Relaxed structures: HfTiMoCo

In HfTiMoCo, every Hf atom was replaced by Mn, Zr or Nb. Each began in the structure of HfTiMoCo, and the atoms and the lattice relaxed within its symmetry.

HfTiMoCo (P4mm), spin-polarized, relaxed in PBEsol (VASP):
{"group": "P4mm", "cell": {"a": 3.127, "c": 6.218}, "sites": [["Co", "1b", 0.5, 0.5, 0.247], ["Hf", "1a", 0, 0, 0.0006], ["Mo", "1b", 0.5, 0.5, 0.7236], ["Ti", "1a", 0, 0, 0.483]]}

NbTiMoCo (P4mm), held on the lattice of HfTiMoCo, relaxed in PBEsol (VASP):
{"group": "P4mm", "cell": {"a": 3.127, "c": 6.217}, "sites": [["Co", "1b", 0.5, 0.5, 0.2381], ["Mo", "1b", 0.5, 0.5, 0.7366], ["Nb", "1a", 0, 0, 0.9948], ["Ti", "1a", 0, 0, 0.4847]]}
